Crystal record: Fe4Cu2Al3Ga3 (I4/mmm)

Fe4Cu2Al3Ga3 was derived from Fe2CuAl3 (P4/mmm) by replacing 50% of the Al by Ga in an ordered pattern.

Method
We optimised the atoms and lattice with plane-wave PBEsol in GPAW, keeping the symmetry. We then ran r2SCAN (VASP) on the result. For comparison we relaxed it with the machine-learned potential SevenNet-0.

Computing times, on virtual CPUs of a shared AMD EPYC server
Method | k-points | One run
PBEsol (GPAW) | 8×8×8 | 1.9 h on 8 CPUs
r2SCAN (VASP) | 8×8×8 | not given
SevenNet-0 | n/a | 1.5 s on 1 CPU
One run is the wall time to compute the 12-atom cell from scratch, at fixed geometry with those k-points, plus any analysis of its bands, orbitals and charges, which differs between methods.

The density of states is a broadened average over interpolated bands, and can be 20% or more from the value at the Fermi level itself. The spins were started parallel, and another order may lie lower.

Structure
data_Fe4Cu2Al3Ga3
_symmetry_space_group_name_H-M 'I4/mmm'
_symmetry_Int_Tables_number 139
_cell_length_a 4.129
_cell_length_b 4.129
_cell_length_c 17.034
_cell_angle_alpha 90
_cell_angle_beta 90
_cell_angle_gamma 90
loop_
_atom_site_label
_atom_site_fract_x
_atom_site_fract_y
_atom_site_fract_z
Ga1 0 0 0.5
Al1 0 0 0
Al2 0 0 0.3408
Ga2 0 0 0.1602
Fe1 0 0.5 0.0839
Cu1 0 0.5 0.25

Properties
Property | PBEsol | SevenNet-0 | r2SCAN
Formation energy (eV/atom) | −0.210 | −0.221 | n/a
Spin moment per atom (μB) | 0.01 | n/a | 0.59
Volume per atom (Å³) | 12.10 | 12.42 | n/a
Bulk modulus (GPa) | n/a | 117 | n/a
Density of states within 0.4 eV of E_F (states/eV per atom) | 0.87 | n/a | 0.66

It has no band gap in PBEsol, and the states at the Fermi level are mainly Fe d.

Stability
At 0 K, SevenNet-0 finds no imaginary vibration in a supercell of 48 atoms.